Relaxed structures: KNaTl2O2

In KNaTl2O2, every Na atom was replaced by Li, Rb or Ag. Each began in the structure of KNaTl2O2, and the atoms and the lattice relaxed within its symmetry.

KNaTl2O2 (Cm), relaxed in LDA (Quantum ESPRESSO):
{"group": "Cm", "cell": {"a": 12.202, "b": 3.472, "c": 5.924, "beta": 106.47}, "sites": [["K", "2a", 0.0018, 0, 0.9921], ["Na", "2a", 0.2804, 0, 0.7004], ["O", "2a", 0.3709, 0.5, 0.5642], ["O", "2a", 0.3731, 0, 0.1064], ["Tl", "2a", 0.2538, 0.5, 0.1774], ["Tl", "2a", 0.4945, 0, 0.4904]]}

KLiTl2O2 (Cm), relaxed in PBEsol (our DFT code):
{"group": "Cm", "cell": {"a": 13.204, "b": 3.42, "c": 5.76, "beta": 104.07}, "sites": [["K", "2a", 0.0047, 0, 0.9914], ["Li", "2a", 0.319, 0, 0.7337], ["O", "2a", 0.3565, 0.5, 0.5808], ["O", "2a", 0.3681, 0, 0.0809], ["Tl", "2a", 0.2524, 0.5, 0.1713], ["Tl", "2a", 0.4739, 0, 0.4727]]}

KLiTl2O2 (Cm), relaxed in r2SCAN+D3(BJ)-ATM (our DFT code):
{"group": "Cm", "cell": {"a": 13.195, "b": 3.421, "c": 5.733, "beta": 103.93}, "sites": [["K", "2a", 0.0058, 0, 0.991], ["Li", "2a", 0.3189, 0, 0.7346], ["O", "2a", 0.356, 0.5, 0.5795], ["O", "2a", 0.3679, 0, 0.0825], ["Tl", "2a", 0.2515, 0.5, 0.1704], ["Tl", "2a", 0.4743, 0, 0.4727]]}

KLiTl2O2 (Cm), relaxed in HSE06 (our DFT code):
{"group": "Cm", "cell": {"a": 13.635, "b": 3.445, "c": 5.786, "beta": 104.37}, "sites": [["K", "2a", 0.0037, 0, 0.9932], ["Li", "2a", 0.3231, 0, 0.7372], ["O", "2a", 0.3572, 0.5, 0.5779], ["O", "2a", 0.3669, 0, 0.0825], ["Tl", "2a", 0.2542, 0.5, 0.1697], ["Tl", "2a", 0.4694, 0, 0.4703]]}

KRbTl2O2 (Cm), relaxed in PBEsol (our DFT code):
{"group": "Cm", "cell": {"a": 13.189, "b": 3.636, "c": 6.305, "beta": 106.76}, "sites": [["K", "2a", 0.4972, 0.5, 0.9912], ["O", "2a", 0.3813, 0, 0.1234], ["O", "2a", 0.3818, 0.5, 0.555], ["Rb", "2a", 0.2526, 0, 0.6812], ["Tl", "2a", 0.2716, 0.5, 0.19], ["Tl", "2a", 0.4901, 0, 0.4899]]}

KRbTl2O2 (Cm), relaxed in r2SCAN+D3(BJ)-ATM (our DFT code):
{"group": "Cm", "cell": {"a": 13.213, "b": 3.635, "c": 6.302, "beta": 106.7}, "sites": [["K", "2a", 0.4978, 0.5, 0.9901], ["O", "2a", 0.3813, 0, 0.1255], ["O", "2a", 0.3819, 0.5, 0.5527], ["Rb", "2a", 0.2519, 0, 0.6823], ["Tl", "2a", 0.2711, 0.5, 0.1905], ["Tl", "2a", 0.4905, 0, 0.4896]]}

KRbTl2O2 (Cm), relaxed in HSE06 (our DFT code):
{"group": "Cm", "cell": {"a": 13.431, "b": 3.675, "c": 6.393, "beta": 106.66}, "sites": [["K", "2a", 0.4955, 0.5, 0.988], ["O", "2a", 0.381, 0.5, 0.5491], ["O", "2a", 0.3826, 0, 0.1295], ["Rb", "2a", 0.2534, 0, 0.6838], ["Tl", "2a", 0.2744, 0.5, 0.1925], ["Tl", "2a", 0.4876, 0, 0.488]]}

KAgTl2O2 (Cm), unstable to distortion according to a learned potential, relaxed in PBEsol (our DFT code) (doubtful: two programs disagree under PBEsol):
{"group": "Cm", "cell": {"a": 12.806, "b": 3.502, "c": 6.466, "beta": 116.48}, "sites": [["Ag", "2a", 0.214, 0, 0.71], ["K", "2a", 0.4756, 0.5, 0.9678], ["O", "2a", 0.3631, 0, 0.6348], ["O", "2a", 0.4368, 0.5, 0.3207], ["Tl", "2a", 0.0254, 0.5, 0.551], ["Tl", "2a", 0.2597, 0.5, 0.3339]]}

KAgTl2O2 (Cm), unstable to distortion according to a learned potential, relaxed in LDA (Quantum ESPRESSO):
{"group": "Cm", "cell": {"a": 12.58, "b": 3.435, "c": 6.252, "beta": 117.51}, "sites": [["Ag", "2a", 0.2184, 0, 0.7307], ["K", "2a", 0.4803, 0.5, 0.9674], ["O", "2a", 0.3618, 0, 0.6324], ["O", "2a", 0.4328, 0.5, 0.3117], ["Tl", "2a", 0.0267, 0.5, 0.5506], ["Tl", "2a", 0.2544, 0.5, 0.3254]]}

KAgTl2O2 (Cm), unstable to distortion according to a learned potential, relaxed in r2SCAN+D3(BJ)-ATM (our DFT code):
{"group": "Cm", "cell": {"a": 12.875, "b": 3.507, "c": 6.419, "beta": 117.89}, "sites": [["Ag", "2a", 0.2181, 0, 0.7246], ["K", "2a", 0.4794, 0.5, 0.9705], ["O", "2a", 0.3617, 0, 0.6301], ["O", "2a", 0.4333, 0.5, 0.315], ["Tl", "2a", 0.0248, 0.5, 0.5521], ["Tl", "2a", 0.2572, 0.5, 0.3259]]}

KAgTl2O2 (Cm), unstable to distortion according to a learned potential, relaxed in HSE06 (our DFT code):
{"group": "Cm", "cell": {"a": 13.006, "b": 3.553, "c": 6.595, "beta": 116.55}, "sites": [["Ag", "2a", 0.2125, 0, 0.6987], ["K", "2a", 0.4722, 0.5, 0.9705], ["O", "2a", 0.3646, 0, 0.6327], ["O", "2a", 0.4384, 0.5, 0.3284], ["Tl", "2a", 0.0227, 0.5, 0.5528], ["Tl", "2a", 0.2641, 0.5, 0.335]]}

KAgTl2O2 (Cm), held on the lattice of KNaTl2O2, relaxed in r2SCAN (our DFT code):
{"group": "Cm", "cell": {"a": 12.781, "b": 3.558, "c": 6.046, "beta": 105.94}, "sites": [["Ag", "2a", 0.2908, 0, 0.716], ["K", "2a", 0.0001, 0, 0.9898], ["O", "2a", 0.3679, 0.5, 0.5557], ["O", "2a", 0.3724, 0, 0.1108], ["Tl", "2a", 0.2531, 0.5, 0.171], ["Tl", "2a", 0.4901, 0, 0.4874]]}

KAgTl2O2 (Cm), held on the lattice of KNaTl2O2, relaxed in PBEsol (our DFT code):
{"group": "Cm", "cell": {"a": 12.573, "b": 3.54, "c": 6.05, "beta": 106.59}, "sites": [["Ag", "2a", 0.2906, 0, 0.7148], ["K", "2a", 0.0001, 0, 0.992], ["O", "2a", 0.3675, 0.5, 0.5577], ["O", "2a", 0.3719, 0, 0.1079], ["Tl", "2a", 0.2516, 0.5, 0.1676], ["Tl", "2a", 0.4927, 0, 0.4908]]}

KAgTl2O2 (Cm), held on the lattice of KNaTl2O2, relaxed in r2SCAN+D3(BJ)-ATM (our DFT code):
{"group": "Cm", "cell": {"a": 12.582, "b": 3.538, "c": 6.016, "beta": 106.08}, "sites": [["Ag", "2a", 0.2852, 0, 0.7122], ["K", "2a", 0.0007, 0, 0.9889], ["O", "2a", 0.3695, 0.5, 0.5576], ["O", "2a", 0.3729, 0, 0.111], ["Tl", "2a", 0.2524, 0.5, 0.172], ["Tl", "2a", 0.4938, 0, 0.4892]]}

KAgTl2O2 (Cm), held on the lattice of KNaTl2O2, relaxed in HSE06 (our DFT code):
{"group": "Cm", "cell": {"a": 12.929, "b": 3.575, "c": 6.092, "beta": 106.1}, "sites": [["Ag", "2a", 0.2939, 0, 0.7178], ["K", "2a", 0.4998, 0.5, 0.9905], ["O", "2a", 0.3674, 0.5, 0.5535], ["O", "2a", 0.3717, 0, 0.1113], ["Tl", "2a", 0.2548, 0.5, 0.1729], ["Tl", "2a", 0.487, 0, 0.4848]]}
